Hf4Ge3C (Pm-3m)

This crystal was derived from HfC (Fm-3m) by replacing 75% of the C by Ge in an ordered pattern.

How was it computed?
Structure relaxed by r2SCAN in the program VASP. Relaxed separately: PBEsol (VASP) and the machine-learned potential PET-OMAD-S.

Computing times, on virtual CPUs of a shared Intel Xeon server
Method | k-points | One run
r2SCAN (VASP) | 8×8×8 | 3.7 min on 1 CPU
PBEsol (VASP) | 8×8×8 | 1.9 min on 1 CPU
MGGAC (VASP) | 8×8×8 | 3.9 min on 1 CPU
PET-OMAD-S | n/a | under 1 s on 1 CPU
One run is the wall time to compute the 8-atom cell from scratch, at fixed geometry with those k-points, plus any analysis of its bands, orbitals and charges, which differs between methods.

A machine-learned potential finds that this structure, once disturbed, distorts and gains at least 66 meV per atom. The formation energy's elemental references include diamond-cubic C. The density of states is a broadened average over interpolated bands, and can be 20% or more from the value at the Fermi level itself.

What does the calculation predict?
Property | r2SCAN | PBEsol | PET-OMAD-S
Formation energy (eV/atom) | −0.491 | −0.430 | −0.452
Volume per atom (Å³) | 17.99 | 17.60 | 17.57
Bulk modulus (GPa) | n/a | 144 | 139
Density of states within 0.4 eV of E_F (states/eV per atom) | 0.19 | 0.23 | n/a
Shear modulus (GPa) | n/a | 72 | 79
Debye temperature from elasticity (K) | n/a | 324 | 339

It has no band gap in r2SCAN, and the states at the Fermi level are mainly Hf d and Ge p.

What is known of its stability?
At 0 K, PBEsol finds it unstable, with imaginary vibration at the zone centre (down to 131i cm⁻¹).

Where are the atoms?
Cubic, Pm-3m (No. 221), with a = 5.240 Å
Ge 3c (0, 1/2, 1/2)
C 1a (0, 0, 0)
Hf 3d (0, 0, 1/2), 1b (1/2, 1/2, 1/2)